Relaxed structures: Ni8Al

In Ni8Al, every Al atom was replaced by Mg, Zn or Cd. Each began in the structure of Ni8Al, and the atoms and the lattice relaxed within its symmetry.

Ni8Al (I4/mmm), spin-polarized, relaxed in r2SCAN:
{"group": "I4/mmm", "cell": {"a": 7.415, "c": 3.505}, "sites": [["Al", "2a", 0, 0, 0], ["Ni", "8h", 0.1677, 0.1677, 0.5], ["Ni", "8i", 0, 0.3349, 0]]}

Ni8Al (I4/mmm), spin-polarized, relaxed in HSE06 (doubtful):
{"group": "I4/mmm", "cell": {"a": 7.638, "c": 3.476}, "sites": [["Al", "2a", 0, 0, 0], ["Ni", "8h", 0.1673, 0.1673, 0.5], ["Ni", "8i", 0, 0.3373, 0]]}

Ni8Al (I4/mmm), spin-polarized, relaxed in HISS (doubtful):
{"group": "I4/mmm", "cell": {"a": 7.696, "c": 3.48}, "sites": [["Al", "2a", 0, 0, 0], ["Ni", "8h", 0.1666, 0.1666, 0.5], ["Ni", "8i", 0, 0.3392, 0]]}

Ni8Mg (I4/mmm), spin-polarized, relaxed in PBEsol:
{"group": "I4/mmm", "cell": {"a": 7.472, "c": 3.518}, "sites": [["Mg", "2a", 0, 0, 0], ["Ni", "8h", 0.1731, 0.1731, 0.5], ["Ni", "8i", 0, 0.338, 0]]}

Ni8Mg (I4/mmm), spin-polarized, relaxed in HSE06:
{"group": "I4/mmm", "cell": {"a": 7.738, "c": 3.519}, "sites": [["Mg", "2a", 0, 0, 0], ["Ni", "8h", 0.1724, 0.1724, 0.5], ["Ni", "8i", 0, 0.3408, 0]]}

Ni8Mg (I4/mmm), spin-polarized, relaxed in HISS (doubtful):
{"group": "I4/mmm", "cell": {"a": 7.863, "c": 3.669}, "sites": [["Mg", "2a", 0, 0, 0], ["Ni", "8h", 0.1733, 0.1733, 0.5], ["Ni", "8i", 0, 0.3464, 0]]}

Ni8Zn (I4/mmm), spin-polarized, relaxed in HSE06:
{"group": "I4/mmm", "cell": {"a": 7.624, "c": 3.513}, "sites": [["Ni", "8h", 0.1691, 0.1691, 0.5], ["Ni", "8i", 0, 0.3383, 0], ["Zn", "2a", 0, 0, 0]]}

Ni8Cd (I4/mmm), spin-polarized, relaxed in PBEsol:
{"group": "I4/mmm", "cell": {"a": 7.563, "c": 3.54}, "sites": [["Cd", "2a", 0, 0, 0], ["Ni", "8h", 0.1759, 0.1759, 0.5], ["Ni", "8i", 0, 0.3411, 0]]}

Ni8Cd (I4/mmm), spin-polarized, relaxed in HSE06:
{"group": "I4/mmm", "cell": {"a": 7.828, "c": 3.58}, "sites": [["Cd", "2a", 0, 0, 0], ["Ni", "8h", 0.1753, 0.1753, 0.5], ["Ni", "8i", 0, 0.3439, 0]]}

Ni8Mg (I4/mmm), held on the lattice of Ni8Al, spin-polarized, relaxed in r2SCAN:
{"group": "I4/mmm", "cell": {"a": 7.415, "c": 3.505}, "sites": [["Mg", "2a", 0, 0, 0], ["Ni", "8h", 0.1721, 0.1721, 0.5], ["Ni", "8i", 0, 0.3376, 0]]}

Ni8Mg (I4/mmm), held on the lattice of Ni8Al, spin-polarized, relaxed in PBEsol:
{"group": "I4/mmm", "cell": {"a": 7.388, "c": 3.491}, "sites": [["Mg", "2a", 0, 0, 0], ["Ni", "8h", 0.1724, 0.1724, 0.5], ["Ni", "8i", 0, 0.3376, 0]]}

Ni8Mg (I4/mmm), held on the lattice of Ni8Al, spin-polarized, relaxed in HSE06:
{"group": "I4/mmm", "cell": {"a": 7.638, "c": 3.476}, "sites": [["Mg", "2a", 0, 0, 0], ["Ni", "8h", 0.172, 0.172, 0.5], ["Ni", "8i", 0, 0.3397, 0]]}

Ni8Mg (I4/mmm), held on the lattice of Ni8Al, spin-polarized, relaxed in HISS:
{"group": "I4/mmm", "cell": {"a": 7.697, "c": 3.48}, "sites": [["Mg", "2a", 0, 0, 0], ["Ni", "8h", 0.1715, 0.1715, 0.5], ["Ni", "8i", 0, 0.3422, 0]]}
